Relaxed structures: LuMn6Sn6

In LuMn6Sn6, the spins of the Mn atoms were started parallel, alternating in sign from one plane of Mn to the next, or absent. Indices refer to the conventional cell of the ordered crystal (P6/mmm). The atoms, the lattice and the sizes of the moments relaxed in each state.

LuMn6Sn6 (P6/mmm), spins ferromagnetic, relaxed in PBE (VASP):
{"group": "P6/mmm", "cell": {"a": 5.434, "c": 8.967}, "sites": [["Lu", "1a", 0, 0, 0], ["Mn", "6i", 0, 0.5, 0.248], ["Sn", "2c", "1/3", "2/3", 0], ["Sn", "2d", "1/3", "2/3", 0.5], ["Sn", "2e", 0, 0, 0.3319]]}

LuMn6Sn6 (P6/mmm), spins alternating (0001) planes, relaxed in PBE (VASP):
{"group": "P6/mmm", "cell": {"a": 5.469, "c": 8.961}, "sites": [["Lu", "1a", 0, 0, 0], ["Mn", "6i", 0, 0.5, 0.2469], ["Sn", "2c", "1/3", "2/3", 0], ["Sn", "2d", "1/3", "2/3", 0.5], ["Sn", "2e", 0, 0, 0.3351]]}

LuMn6Sn6 (started in P6/mmm), spins alternating (10-11) planes, relaxed in PBE (VASP):
{"group": "Cmmm", "cell": {"a": 5.484, "b": 9.524, "c": 9.109}, "sites": [["Lu", "2d", 0, 0, 0.5], ["Mn", "4l", 0, 0.5, 0.2536], ["Mn", "8m", 0.25, 0.25, 0.2525], ["Sn", "4i", 0, 0.3342, 0], ["Sn", "4j", 0, 0.3324, 0.5], ["Sn", "4k", 0, 0, 0.1665]]}

LuMn6Sn6 (P6/mmm), no spin, relaxed in PBE (VASP):
{"group": "P6/mmm", "cell": {"a": 5.334, "c": 8.875}, "sites": [["Lu", "1a", 0, 0, 0], ["Mn", "6i", 0, 0.5, 0.2461], ["Sn", "2c", "1/3", "2/3", 0], ["Sn", "2d", "1/3", "2/3", 0.5], ["Sn", "2e", 0, 0, 0.3355]]}
